Relaxed structures: MgZn5SSe5

In MgZn5SSe5, every Mg atom was replaced by Be or Cd. Each began in the structure of MgZn5SSe5, and the atoms and the lattice relaxed within its symmetry.

MgZn5SSe5 (Pm), relaxed in LDA (SIESTA):
{"group": "Pm", "cell": {"a": 6.898, "b": 3.97, "c": 9.744, "beta": 90.07}, "sites": [["Mg", "1b", 0.8442, 0.5, 0.6644], ["S", "1b", 0.1773, 0.5, 0.5821], ["Se", "1a", 0.0039, 0, 0.2585], ["Se", "1a", 0.3291, 0, 0.9106], ["Se", "1a", 0.6567, 0, 0.5768], ["Se", "1b", 0.4958, 0.5, 0.2461], ["Se", "1b", 0.8349, 0.5, 0.9258], ["Zn", "1a", 0.0032, 0, 0.0089], ["Zn", "1a", 0.3241, 0, 0.6588], ["Zn", "1a", 0.6645, 0, 0.3278], ["Zn", "1b", 0.1704, 0.5, 0.3439], ["Zn", "1b", 0.4959, 0.5, 0.9964]]}

BeZn5SSe5 (Pm), relaxed in PBEsol (our DFT code):
{"group": "Pm", "cell": {"a": 6.737, "b": 3.895, "c": 9.547, "beta": 90.21}, "sites": [["Be", "1b", 0.8455, 0.5, 0.337], ["S", "1b", 0.1472, 0.5, 0.4116], ["Se", "1a", 0.3349, 0, 0.0869], ["Se", "1a", 0.6842, 0, 0.4043], ["Se", "1a", 0.9992, 0, 0.752], ["Se", "1b", 0.4981, 0.5, 0.7457], ["Se", "1b", 0.836, 0.5, 0.102], ["Zn", "1a", 0.3232, 0, 0.3402], ["Zn", "1a", 0.6683, 0, 0.6575], ["Zn", "1a", 0.9978, 0, 0.0056], ["Zn", "1b", 0.1606, 0.5, 0.6561], ["Zn", "1b", 0.505, 0.5, 0.001]]}

CdZn5SSe5 (Pm), relaxed in PBEsol (our DFT code):
{"group": "Pm", "cell": {"a": 6.946, "b": 3.993, "c": 9.81, "beta": 90.04}, "sites": [["Cd", "1b", 0.8446, 0.5, 0.6673], ["S", "1b", 0.184, 0.5, 0.5805], ["Se", "1a", 0.0043, 0, 0.2593], ["Se", "1a", 0.3291, 0, 0.9103], ["Se", "1a", 0.6498, 0, 0.5711], ["Se", "1b", 0.4951, 0.5, 0.2447], ["Se", "1b", 0.8348, 0.5, 0.9329], ["Zn", "1a", 0.0053, 0, 0.0104], ["Zn", "1a", 0.3244, 0, 0.6596], ["Zn", "1a", 0.6642, 0, 0.3242], ["Zn", "1b", 0.1708, 0.5, 0.3433], ["Zn", "1b", 0.4939, 0.5, 0.9962]]}

CdZn5SSe5 (Pm), relaxed in LDA (SIESTA):
{"group": "Pm", "cell": {"a": 6.929, "b": 3.981, "c": 9.786, "beta": 90.0}, "sites": [["Cd", "1b", 0.8452, 0.5, 0.6668], ["S", "1b", 0.1828, 0.5, 0.5808], ["Se", "1a", 0.0047, 0, 0.2599], ["Se", "1a", 0.3291, 0, 0.9098], ["Se", "1a", 0.6497, 0, 0.5718], ["Se", "1b", 0.4949, 0.5, 0.2444], ["Se", "1b", 0.8354, 0.5, 0.9322], ["Zn", "1a", 0.0058, 0, 0.0109], ["Zn", "1a", 0.3225, 0, 0.6593], ["Zn", "1a", 0.6643, 0, 0.3244], ["Zn", "1b", 0.171, 0.5, 0.344], ["Zn", "1b", 0.4945, 0.5, 0.9957]]}

CdZn5SSe5 (Pm), held on the lattice of MgZn5SSe5, relaxed in r2SCAN (our DFT code):
{"group": "Pm", "cell": {"a": 6.946, "b": 4.001, "c": 9.814, "beta": 90.06}, "sites": [["Cd", "1b", 0.8444, 0.5, 0.6676], ["S", "1b", 0.1846, 0.5, 0.5803], ["Se", "1a", 0.0043, 0, 0.2597], ["Se", "1a", 0.3291, 0, 0.9102], ["Se", "1a", 0.6496, 0, 0.5708], ["Se", "1b", 0.495, 0.5, 0.2444], ["Se", "1b", 0.8349, 0.5, 0.9337], ["Zn", "1a", 0.0054, 0, 0.0108], ["Zn", "1a", 0.3246, 0, 0.6594], ["Zn", "1a", 0.6638, 0, 0.3239], ["Zn", "1b", 0.1708, 0.5, 0.3431], ["Zn", "1b", 0.4936, 0.5, 0.996]]}

CdZn5SSe5 (Pm), held on the lattice of MgZn5SSe5, relaxed in PBEsol (our DFT code):
{"group": "Pm", "cell": {"a": 6.913, "b": 3.979, "c": 9.763, "beta": 90.06}, "sites": [["Cd", "1b", 0.8446, 0.5, 0.6675], ["S", "1b", 0.1842, 0.5, 0.5806], ["Se", "1a", 0.0044, 0, 0.2595], ["Se", "1a", 0.3291, 0, 0.9102], ["Se", "1a", 0.6498, 0, 0.571], ["Se", "1b", 0.495, 0.5, 0.2445], ["Se", "1b", 0.8348, 0.5, 0.9332], ["Zn", "1a", 0.0054, 0, 0.0106], ["Zn", "1a", 0.3241, 0, 0.6596], ["Zn", "1a", 0.6642, 0, 0.3239], ["Zn", "1b", 0.1708, 0.5, 0.3434], ["Zn", "1b", 0.4937, 0.5, 0.9959]]}
